Relaxed structures: InGa3P3Sb

In InGa3P3Sb, every Ga atom was replaced by B or Al. Each began in the structure of InGa3P3Sb, and the atoms and the lattice relaxed within its symmetry.

InGa3P3Sb (P3m1), relaxed in LDA (VASP):
{"group": "P3m1", "cell": {"a": 3.998, "c": 13.223}, "sites": [["Ga", "1a", 0, 0, 0.7326], ["Ga", "1c", "2/3", "1/3", 0.0111], ["Ga", "1c", "2/3", "1/3", 0.5014], ["In", "1a", 0, 0, 0.2569], ["P", "1a", 0, 0, 0.448], ["P", "1c", "2/3", "1/3", 0.1865], ["P", "1c", "2/3", "1/3", 0.6802], ["Sb", "1a", 0, 0, 0.9313]]}

InGa3P3Sb (P3m1), relaxed in sX-LDA (VASP):
{"group": "P3m1", "cell": {"a": 4.017, "c": 13.278}, "sites": [["Ga", "1a", 0, 0, 0.7356], ["Ga", "1c", "2/3", "1/3", 0.0091], ["Ga", "1c", "2/3", "1/3", 0.502], ["In", "1a", 0, 0, 0.2553], ["P", "1a", 0, 0, 0.447], ["P", "1c", "2/3", "1/3", 0.1857], ["P", "1c", "2/3", "1/3", 0.6808], ["Sb", "1a", 0, 0, 0.9326]]}

InB3P3Sb (P3m1), relaxed in PBEsol (our DFT code):
{"group": "P3m1", "cell": {"a": 3.496, "c": 12.044}, "sites": [["B", "1a", 0, 0, 0.733], ["B", "1c", "2/3", "1/3", 0.5203], ["B", "1c", "2/3", "1/3", 0.9943], ["In", "1a", 0, 0, 0.2656], ["P", "1a", 0, 0, 0.4734], ["P", "1c", "2/3", "1/3", 0.1532], ["P", "1c", "2/3", "1/3", 0.6854], ["Sb", "1a", 0, 0, 0.9229]]}

InB3P3Sb (P3m1), relaxed in r2SCAN+rVV10 (our DFT code):
{"group": "P3m1", "cell": {"a": 3.517, "c": 12.068}, "sites": [["B", "1a", 0, 0, 0.7346], ["B", "1c", "2/3", "1/3", 0.5201], ["B", "1c", "2/3", "1/3", 0.9946], ["In", "1a", 0, 0, 0.2634], ["P", "1a", 0, 0, 0.471], ["P", "1c", "2/3", "1/3", 0.1542], ["P", "1c", "2/3", "1/3", 0.6855], ["Sb", "1a", 0, 0, 0.9246]]}

InB3P3Sb (P3m1), relaxed in HSE06 (our DFT code):
{"group": "P3m1", "cell": {"a": 3.516, "c": 12.044}, "sites": [["B", "1a", 0, 0, 0.7346], ["B", "1c", "2/3", "1/3", 0.5203], ["B", "1c", "2/3", "1/3", 0.994], ["In", "1a", 0, 0, 0.2632], ["P", "1a", 0, 0, 0.4716], ["P", "1c", "2/3", "1/3", 0.1541], ["P", "1c", "2/3", "1/3", 0.6857], ["Sb", "1a", 0, 0, 0.9245]]}

InAl3P3Sb (P3m1), relaxed in PBEsol (our DFT code):
{"group": "P3m1", "cell": {"a": 4.046, "c": 13.346}, "sites": [["Al", "1a", 0, 0, 0.7319], ["Al", "1c", "2/3", "1/3", 0.0111], ["Al", "1c", "2/3", "1/3", 0.5012], ["In", "1a", 0, 0, 0.257], ["P", "1a", 0, 0, 0.4485], ["P", "1c", "2/3", "1/3", 0.188], ["P", "1c", "2/3", "1/3", 0.6797], ["Sb", "1a", 0, 0, 0.9306]]}

InAl3P3Sb (P3m1), relaxed in LDA (VASP):
{"group": "P3m1", "cell": {"a": 4.024, "c": 13.278}, "sites": [["Al", "1a", 0, 0, 0.7319], ["Al", "1c", "2/3", "1/3", 0.0115], ["Al", "1c", "2/3", "1/3", 0.5008], ["In", "1a", 0, 0, 0.2571], ["P", "1a", 0, 0, 0.4481], ["P", "1c", "2/3", "1/3", 0.1884], ["P", "1c", "2/3", "1/3", 0.6795], ["Sb", "1a", 0, 0, 0.9306]]}

InAl3P3Sb (P3m1), relaxed in r2SCAN+rVV10 (our DFT code):
{"group": "P3m1", "cell": {"a": 4.046, "c": 13.371}, "sites": [["Al", "1a", 0, 0, 0.7326], ["Al", "1c", "2/3", "1/3", 0.011], ["Al", "1c", "2/3", "1/3", 0.5015], ["In", "1a", 0, 0, 0.2568], ["P", "1a", 0, 0, 0.4482], ["P", "1c", "2/3", "1/3", 0.1873], ["P", "1c", "2/3", "1/3", 0.6797], ["Sb", "1a", 0, 0, 0.9309]]}

InAl3P3Sb (P3m1), relaxed in HSE06 (our DFT code):
{"group": "P3m1", "cell": {"a": 4.056, "c": 13.375}, "sites": [["Al", "1a", 0, 0, 0.7324], ["Al", "1c", "2/3", "1/3", 0.0108], ["Al", "1c", "2/3", "1/3", 0.5015], ["In", "1a", 0, 0, 0.2565], ["P", "1a", 0, 0, 0.4483], ["P", "1c", "2/3", "1/3", 0.1875], ["P", "1c", "2/3", "1/3", 0.6798], ["Sb", "1a", 0, 0, 0.9311]]}

InAl3P3Sb (P3m1), relaxed in sX-LDA (VASP):
{"group": "P3m1", "cell": {"a": 4.014, "c": 13.241}, "sites": [["Al", "1a", 0, 0, 0.7333], ["Al", "1c", "2/3", "1/3", 0.0095], ["Al", "1c", "2/3", "1/3", 0.5021], ["In", "1a", 0, 0, 0.2565], ["P", "1a", 0, 0, 0.4491], ["P", "1c", "2/3", "1/3", 0.1861], ["P", "1c", "2/3", "1/3", 0.6805], ["Sb", "1a", 0, 0, 0.931]]}

InAl3P3Sb (P3m1), held on the lattice of InGa3P3Sb, relaxed in r2SCAN (our DFT code):
{"group": "P3m1", "cell": {"a": 4.045, "c": 13.369}, "sites": [["Al", "1a", 0, 0, 0.7325], ["Al", "1c", "2/3", "1/3", 0.0109], ["Al", "1c", "2/3", "1/3", 0.5016], ["In", "1a", 0, 0, 0.2568], ["P", "1a", 0, 0, 0.4484], ["P", "1c", "2/3", "1/3", 0.1872], ["P", "1c", "2/3", "1/3", 0.6797], ["Sb", "1a", 0, 0, 0.9308]]}

InAl3P3Sb (P3m1), held on the lattice of InGa3P3Sb, relaxed in PBEsol (our DFT code):
{"group": "P3m1", "cell": {"a": 4.031, "c": 13.321}, "sites": [["Al", "1a", 0, 0, 0.7319], ["Al", "1c", "2/3", "1/3", 0.0112], ["Al", "1c", "2/3", "1/3", 0.5012], ["In", "1a", 0, 0, 0.2572], ["P", "1a", 0, 0, 0.4485], ["P", "1c", "2/3", "1/3", 0.1879], ["P", "1c", "2/3", "1/3", 0.6797], ["Sb", "1a", 0, 0, 0.9303]]}

InAl3P3Sb (P3m1), held on the lattice of InGa3P3Sb, relaxed in r2SCAN+rVV10 (our DFT code):
{"group": "P3m1", "cell": {"a": 4.03, "c": 13.327}, "sites": [["Al", "1a", 0, 0, 0.7325], ["Al", "1c", "2/3", "1/3", 0.0111], ["Al", "1c", "2/3", "1/3", 0.5015], ["In", "1a", 0, 0, 0.257], ["P", "1a", 0, 0, 0.4484], ["P", "1c", "2/3", "1/3", 0.1873], ["P", "1c", "2/3", "1/3", 0.6798], ["Sb", "1a", 0, 0, 0.9306]]}

InAl3P3Sb (P3m1), held on the lattice of InGa3P3Sb, relaxed in HSE06 (our DFT code):
{"group": "P3m1", "cell": {"a": 4.05, "c": 13.375}, "sites": [["Al", "1a", 0, 0, 0.7325], ["Al", "1c", "2/3", "1/3", 0.0109], ["Al", "1c", "2/3", "1/3", 0.5015], ["In", "1a", 0, 0, 0.2566], ["P", "1a", 0, 0, 0.4482], ["P", "1c", "2/3", "1/3", 0.1875], ["P", "1c", "2/3", "1/3", 0.6798], ["Sb", "1a", 0, 0, 0.931]]}
